Relaxed structures: La2YIn3Te6

One point defect at a time was put into La2YIn3Te6: In vacancy (site 1 of 2); Te-on-In antisite (site 1 of 2); Te interstitial. The perfect cell has 36 atoms. Its lattice was held, and the atoms relaxed.

A neutral In vacancy (site 1 of 2) in La2YIn3Te6 (C2/m), 36-atom cell, relaxed in r2SCAN:
{"group": "C2/m", "cell": {"a": 16.352, "b": 13.678, "c": 13.27, "beta": 118.14}, "sites": [["In", "4g", 0, 0.3291, 0], ["In", "4i", 0.1693, 0.5, 0.3327], ["In", "8j", 0.1655, 0.1651, 0.3298], ["La", "4h", 0, 0.3324, 0.5], ["La", "8j", 0.1637, 0.1657, 0.8356], ["Te", "4i", 0.0034, 0, 0.7353], ["Te", "4i", 0.1602, 0.5, 0.5921], ["Te", "4i", 0.1741, 0.5, 0.0732], ["Te", "8j", 0.0115, 0.3412, 0.7499], ["Te", "8j", 0.1539, 0.1617, 0.5845], ["Te", "8j", 0.1827, 0.1635, 0.0882], ["Y", "2c", 0, 0, 0.5], ["Y", "4i", 0.1688, 0.5, 0.8341]]}

A neutral In vacancy (site 1 of 2) in La2YIn3Te6 (C2/m), 36-atom cell, relaxed in PBEsol:
{"group": "C2/m", "cell": {"a": 16.12, "b": 13.34, "c": 12.998, "beta": 118.55}, "sites": [["In", "4g", 0, 0.3283, 0], ["In", "4i", 0.169, 0.5, 0.3324], ["In", "8j", 0.1654, 0.1671, 0.3309], ["La", "4h", 0, 0.3329, 0.5], ["La", "8j", 0.1638, 0.1654, 0.8354], ["Te", "4i", 0.0015, 0, 0.7358], ["Te", "4i", 0.1626, 0.5, 0.5909], ["Te", "4i", 0.1715, 0.5, 0.0735], ["Te", "8j", 0.0096, 0.3413, 0.7506], ["Te", "8j", 0.1563, 0.1622, 0.5838], ["Te", "8j", 0.1802, 0.164, 0.0886], ["Y", "2c", 0, 0, 0.5], ["Y", "4i", 0.1693, 0.5, 0.8338]]}

A neutral Te-on-In antisite (site 1 of 2) in La2YIn3Te6 (C2/m), 36-atom cell, relaxed in r2SCAN:
36
Lattice="-1.3203 -6.8389 -8.0685 -1.3203 6.8389 -8.0685 10.5368 0 -8.0663" pbc="T T T"
In 2.604 0.02 -19.982
Te 7.619 0.121 -18.1
Te 3.949 2.264 -17.902
Te -0.051 -0.032 -17.762
Te 3.783 -2.119 -17.741
La 9.155 2.248 -16.313
Y 9.13 -6.677 -16.161
La 5.254 -4.45 -16.127
Y 5.254 0.08 -16.127
La 1.352 2.248 -15.94
La 1.199 -2.204 -15.622
Te 6.725 -2.119 -14.512
Te 6.558 2.264 -14.352
Te 2.889 0.121 -14.153
In 7.903 0.02 -12.271
In 7.911 -4.434 -12.229
In 4.168 -2.196 -12.107
Te -0.015 -1.914 -12.093
In -0.015 4.54 -12.093
In 7.66 4.643 -12.077
In 3.917 2.405 -11.955
Te 9.152 2.175 -10.03
Te 9.226 -2.097 -9.905
Te 5.234 0.119 -9.896
Te 1.796 -2.166 -9.776
Te 1.462 2.405 -9.724
La -1.228 -2.204 -8.565
La 6.574 -2.214 -8.058
Y 2.697 0.162 -8.023
Te -0.171 -4.434 -6.395
Te 0.021 -0.032 -6.425
Te -0.505 4.673 -6.342
Te 3.922 -2.097 -6.212
Te 7.914 0.119 -6.221
Te 3.996 2.175 -6.086
In 1.306 1.866 -4.025

A neutral Te-on-In antisite (site 1 of 2) in La2YIn3Te6 (C2/m), 36-atom cell, relaxed in PBEsol:
36
Lattice="-1.2874 -6.6702 -7.9564 -1.2874 6.6702 -7.9564 10.2788 0 -7.955" pbc="T T T"
In 2.536 0.009 -19.711
Te 7.42 0.126 -17.905
Te 3.864 2.207 -17.699
Te 3.636 -2.065 -17.493
Te -0.051 -0.077 -17.523
La 8.929 2.178 -16.08
Y 8.896 -6.504 -15.926
La 5.126 -4.334 -15.903
Y 5.126 0.074 -15.903
La 1.323 2.178 -15.726
La 1.122 -2.148 -15.314
Te 6.615 -2.065 -14.313
Te 6.387 2.207 -14.107
Te 6.4 -6.543 -14.034
Te 2.832 0.126 -13.901
In 7.715 0.009 -12.096
In 7.698 -4.288 -12.039
In 4.155 -2.168 -12.004
Te -0.014 -1.815 -11.926
In -0.014 4.431 -11.926
In 3.84 2.382 -11.811
In 7.384 4.502 -11.846
Te 8.908 2.11 -9.942
Te 8.997 -2.048 -9.808
Te 5.138 0.127 -9.816
Te 1.86 -2.123 -9.705
Te 1.436 2.384 -9.601
La -1.149 -2.148 -8.537
La 6.413 -2.152 -7.947
Y 2.643 0.166 -7.924
Te -0.176 -4.287 -6.294
Te 0.024 -0.077 -6.328
Te -0.6 4.547 -6.19
Te 3.83 -2.048 -6.085
Te 3.918 2.11 -5.951
In 1.274 1.793 -3.969

A neutral Te interstitial in La2YIn3Te6 (C2/m), 36-atom cell, relaxed in r2SCAN:
37
Lattice="-1.3203 -6.8389 -8.0685 -1.3203 6.8389 -8.0685 10.5368 0 -8.0663" pbc="T T T"
In 2.668 0.126 -20.028
Te 7.695 -0.136 -18.2
Te 7.971 -4.58 -18.003
Te 4.013 -2.176 -17.973
Te 0.02 0.238 -17.762
Te 3.795 2.177 -17.674
La 5.3 -4.539 -16.166
Y 5.3 -0.013 -16.167
La 5.3 4.531 -16.168
La 1.389 -2.15 -16.092
La 1.272 2.282 -15.494
Te 6.804 2.177 -14.66
Te 6.587 -2.175 -14.36
Te 2.904 -0.136 -14.134
In 7.932 0.127 -12.306
In 7.887 4.44 -12.323
In 7.627 -4.559 -12.132
In 0.031 -4.478 -12.134
In 0.033 -1.013 -12.135
Te 0.031 2.104 -12.134
In 4.293 2.28 -12.133
In 4.034 -2.399 -11.942
Te 9.149 -2.07 -10.132
Te 5.266 -0.027 -9.902
Te 1.894 2.21 -9.854
Te 1.58 -2.355 -9.567
La -1.209 2.282 -8.774
La -1.327 -2.15 -8.175
Y 10.457 -0.055 -8.222
Y 2.782 -0.055 -7.975
Te -0.197 4.484 -6.633
Te 0.042 0.238 -6.506
Te -0.511 -4.629 -6.346
Te 7.974 -0.028 -6.295
Te 3.948 2.259 -6.262
Te 4.091 -2.07 -6.066
In 1.352 -1.561 -4.066

A neutral Te interstitial in La2YIn3Te6 (C2/m), 36-atom cell, relaxed in PBEsol:
37
Lattice="-1.2874 -6.6702 -7.9564 -1.2874 6.6702 -7.9564 10.2788 0 -7.955" pbc="T T T"
Te 7.488 -0.134 -18.02
Te 7.773 -4.471 -17.795
Te 3.906 -2.115 -17.751
Te 0.024 0.26 -17.517
Te 3.649 2.117 -17.416
La 5.171 -4.427 -15.943
Y 5.171 -0.018 -15.943
La 5.171 4.414 -15.943
La 1.351 -2.082 -15.84
La 1.199 2.223 -15.201
Te 6.692 2.117 -14.47
Te 6.436 -2.115 -14.136
Te 2.853 -0.135 -13.865
In 7.731 0.138 -12.13
In 7.661 4.288 -12.133
In 0.032 -4.379 -11.966
In 0.031 -1.018 -11.965
Te 0.031 2.069 -11.965
In 4.278 2.246 -12.036
In 7.35 -4.424 -11.893
In 3.898 -6.532 -11.799
In 3.968 -2.383 -11.796
Te 8.913 -2.01 -10.041
Te 5.164 -0.036 -9.818
Te 1.948 2.174 -9.761
Te 1.569 -2.344 -9.471
La -1.137 2.223 -8.73
La -1.288 -2.082 -8.091
Y 10.194 -0.064 -8.092
Y 2.723 -0.064 -7.881
Te -0.219 4.327 -6.504
Te 0.039 0.26 -6.414
Te -0.598 -4.496 -6.213
Te 7.753 -0.036 -6.155
Te 3.856 2.199 -6.135
Te 4.003 -2.01 -5.933
In 1.319 -1.468 -4.009
